Relaxed structures: USeO5

Sheets with different numbers of (001) layers were taken from layered USeO5, stacked as in the bulk. Each sheet stands free in vacuum, and its atoms and in-plane lattice relaxed.

USeO5 (P21/m), relaxed in r2SCAN+D3(BJ):
{"group": "P2_1/m", "cell": {"a": 4.239, "b": 9.319, "c": 5.352, "beta": 94.41}, "sites": [["O", "2e", 0.0141, 0.75, 0.783], ["O", "4f", 0.0245, 0.5942, 0.2878], ["O", "4f", 0.4975, 0.605, 0.8644], ["Se", "2e", 0.3874, 0.75, 0.6802], ["U", "2a", 0, 0, 0]]}

USeO5 (P21/m), relaxed in r2SCAN+D3(BJ)-ATM:
{"group": "P2_1/m", "cell": {"a": 4.245, "b": 9.333, "c": 5.382, "beta": 94.65}, "sites": [["O", "2e", 0.0133, 0.75, 0.7837], ["O", "4f", 0.0259, 0.5936, 0.2868], ["O", "4f", 0.497, 0.6053, 0.8661], ["Se", "2e", 0.3863, 0.75, 0.6827], ["U", "2a", 0, 0, 0]]}

A sheet of USeO5 (P21/m), 1 layer, relaxed in r2SCAN+D3(BJ):
14
Lattice="9.5263 0 0 0 4.306 0 0 0 16.5011" pbc="T T F"
O 5.47 4.273 6.642
O 8.819 4.273 6.642
Se 2.382 2.494 6.67
O 2.382 4.143 7.131
O 1.049 2.103 7.649
O 3.714 2.103 7.649
U 0 0 8.251
U 4.763 0 8.251
O 5.812 2.203 8.852
O 8.477 2.203 8.852
O 7.145 0.163 9.37
Se 7.145 1.812 9.831
O 0.707 0.033 9.859
O 4.056 0.033 9.859

A sheet of USeO5 (P21/m), 1 layer, relaxed in rVV10:
14
Lattice="9.6255 0 0 0 4.3489 0 0 0 16.5011" pbc="T T F"
Se 2.406 2.504 6.621
O 5.564 4.317 6.627
O 8.874 4.317 6.627
O 2.406 4.192 7.086
O 1.043 2.123 7.623
O 3.77 2.123 7.623
U 0 0 8.251
U 4.813 0 8.251
O 5.855 2.226 8.878
O 8.583 2.226 8.878
O 7.219 0.157 9.416
O 0.751 0.032 9.874
O 4.062 0.032 9.874
Se 7.219 1.845 9.88

A sheet of USeO5 (P21/m), 1 layer, relaxed in r2SCAN+D3(BJ)-ATM:
14
Lattice="9.5328 0 0 0 4.3062 0 0 0 16.5011" pbc="T T F"
O 5.472 4.273 6.642
O 8.827 4.273 6.642
Se 2.383 2.494 6.673
O 2.383 4.143 7.134
O 1.05 2.103 7.651
O 3.716 2.103 7.651
U 0 0 8.251
U 4.766 0 8.251
O 5.817 2.203 8.85
O 8.483 2.203 8.85
O 7.15 0.163 9.368
Se 7.15 1.812 9.828
O 0.706 0.033 9.86
O 4.061 0.033 9.86

A sheet of USeO5 (P21/m), 2 layers, relaxed in r2SCAN+D3(BJ):
28
Lattice="9.3668 0 0 0 4.2732 0 0 0 21.8182" pbc="T T F"
Se 2.342 2.529 6.579
O 5.494 0.031 6.661
O 8.556 0.031 6.661
O 2.342 4.179 7.026
O 1.005 2.148 7.559
O 3.678 2.148 7.559
U 4.704 0.058 8.23
U 9.346 0.058 8.23
O 5.68 2.243 8.933
O 8.371 2.243 8.933
O 7.025 0.219 9.378
O 0.844 0.074 9.773
O 3.839 0.074 9.773
Se 7.025 1.85 9.919
Se 2.342 3.069 11.899
O 5.528 0.572 12.045
O 8.523 0.572 12.045
O 2.342 0.428 12.44
O 0.996 2.677 12.886
O 3.687 2.677 12.886
U 0.02 0.588 13.589
U 4.663 0.588 13.589
O 5.689 2.771 14.259
O 8.361 2.771 14.259
O 7.025 0.74 14.792
O 0.811 0.615 15.157
O 3.873 0.615 15.157
Se 7.025 2.39 15.24

A sheet of USeO5 (P21/m), 2 layers, relaxed in rVV10:
28
Lattice="9.5079 0 0 0 4.3015 0 0 0 21.8182" pbc="T T F"
Se 2.377 2.392 6.557
O 5.599 4.196 6.647
O 8.663 4.196 6.647
O 2.377 4.078 7.009
O 1.007 2.022 7.561
O 3.746 2.022 7.561
U 4.788 4.221 8.242
U 9.474 4.221 8.242
O 5.755 2.118 8.946
O 8.507 2.118 8.946
O 7.131 0.073 9.42
O 0.864 4.228 9.813
O 3.89 4.228 9.813
Se 7.131 1.746 9.977
Se 2.377 3.207 11.842
O 5.617 0.724 12.005
O 8.644 0.724 12.005
O 2.377 0.578 12.398
O 1.001 2.834 12.873
O 3.753 2.834 12.873
U 0.034 0.731 13.576
U 4.72 0.731 13.576
O 5.761 2.93 14.257
O 8.5 2.93 14.257
O 7.131 0.874 14.809
O 0.845 0.756 15.171
O 3.909 0.756 15.171
Se 7.131 2.56 15.261

A sheet of USeO5 (P21/m), 2 layers, relaxed in r2SCAN+D3(BJ)-ATM:
28
Lattice="9.3779 0 0 0 4.2761 0 0 0 21.8182" pbc="T T F"
Se 2.344 2.528 6.573
O 5.497 0.028 6.651
O 8.57 0.028 6.651
O 2.344 4.178 7.021
O 1.008 2.147 7.553
O 3.681 2.147 7.553
U 4.708 0.055 8.221
U 9.359 0.055 8.221
O 5.688 2.241 8.919
O 8.379 2.241 8.919
O 7.033 0.216 9.367
O 0.842 0.071 9.766
O 3.847 0.071 9.766
Se 7.033 1.849 9.905
Se 2.344 3.074 11.913
O 5.531 0.576 12.052
O 8.536 0.576 12.052
O 2.344 0.43 12.451
O 0.999 2.681 12.899
O 3.69 2.681 12.899
U 0.019 0.592 13.597
U 4.67 0.592 13.597
O 5.697 2.776 14.265
O 8.37 2.776 14.265
O 7.033 0.745 14.797
O 0.808 0.619 15.167
O 3.881 0.619 15.167
Se 7.033 2.395 15.245
